KRuF6 (P312)

This crystal was modelled from NaRuF6 (P312) by replacing Na by K.

We optimised the atoms and lattice with plane-wave HSE06 in our DFT code, keeping the symmetry. We then ran G0W0@HSE06 (VASP) on the result. For comparison we relaxed it with r2SCAN (our DFT code).

Computing times, on virtual CPUs of a shared AMD EPYC server
Method | k-points | One run
HSE06 (our DFT code) | 5×5×5 | 69 s on 4 CPUs
r2SCAN (our DFT code) | 5×5×5 | 63 s on 1 CPU
SCAN (GPAW) | 5×5×5 | not given
r2SCAN+SOC (VASP) | 5×5×5 | not given
HLE17 (VASP) | 5×5×5 | not given
DD-RSH-CAM (our DFT code) | 3×3×3 | 1.7 min on 1 CPU
G0W0@HSE06 (VASP) | 2×2×2 | not given
One run is the wall time to compute the 8-atom cell from scratch, at fixed geometry with those k-points, plus any analysis of its bands, orbitals and charges, which differs between methods. One run of DD-RSH-CAM (our DFT code) leaves out the run for its permittivity.

The G0W0@HSE06 gap is rough, as its basis and k-mesh aren't fully converged. Bulk KRuF6 was computed with parallel spins. At its relaxed geometry under PBEsol, the lower of two antiparallel starts ends within 15 meV per magnetic atom, so the true order is left open.

Property | Method and value
Band gap (eV) | HSE06 gives 3.83, G0W0@HSE06 gives 6.79, r2SCAN gives 2.16
Formation energy (eV/atom) | HSE06 gives −2.266, r2SCAN gives −2.360
Spin moment per atom (μB) | HSE06 gives 0.38, r2SCAN gives 0.38
Volume per atom (Å³) | HSE06 gives 19.54, r2SCAN gives 18.45

The hybrid DD-RSH-CAM in our DFT code disagrees on the band gap, giving 9.34 eV. LDA in the program VASP has no result, as it relaxes the crystal to another structure. PBEsol+DMFT in the program w2dynamics has no result, as its self-consistent loop didn't settle.

A sample of this composition has been made, with a cell that fits R-3 (quoted by Mazej et al., 2007).

At 0 K, HSE06 finds no imaginary vibration at the zone centre, though PBEsol in the program VASP finds a vibration that is very soft or unstable.

The crystal is trigonal (P312). Its primitive cell in fractional coordinates:
a, b, c = 5.756, 5.756, 5.448 Å; α, β, γ = 90°, 90°, 120°
F 0.0723 0.4033 0.3023
F 0.5967 0.669 0.3023
F 0.331 0.9277 0.3023
F 0.5967 0.9277 0.6977
F 0.331 0.4033 0.6977
F 0.0723 0.669 0.6977
K 0 0 0
Ru 0.3333 0.6667 0.5